Relaxed structures: SiSe2

In SiSe2, a fraction x of the Si atoms was replaced by Ge. Every composition used one cell of 12 atoms with 4 of these sites, and the atoms and the lattice relaxed.

SiSe2 (C2/c), relaxed in PBE+D3(BJ) (GPAW):
{"group": "C2/c", "cell": {"a": 8.265, "b": 9.428, "c": 5.84, "beta": 134.95}, "sites": [["Se", "8f", 0.224, 0.127, 0.724], ["Si", "4e", 0, 0, 0.25]]}

GeSe2 (C2/c), relaxed in r2SCAN+D3(BJ) (VASP):
{"group": "C2/c", "cell": {"a": 8.102, "b": 9.375, "c": 6.102, "beta": 131.11}, "sites": [["Ge", "4e", 0, 0.252, 0.25], ["Se", "8f", 0.2248, 0.3786, 0.6965]]}

GeSe2 (C2/c), relaxed in PBE+D3(BJ) (GPAW) (doubtful: it relaxed to a cell whose proportions differ from the given one's by over 8%):
{"group": "C2/c", "cell": {"a": 7.895, "b": 9.249, "c": 5.938, "beta": 129.4}, "sites": [["Ge", "4e", 0, 0.2516, 0.25], ["Se", "8f", 0.2183, 0.3819, 0.7013]]}
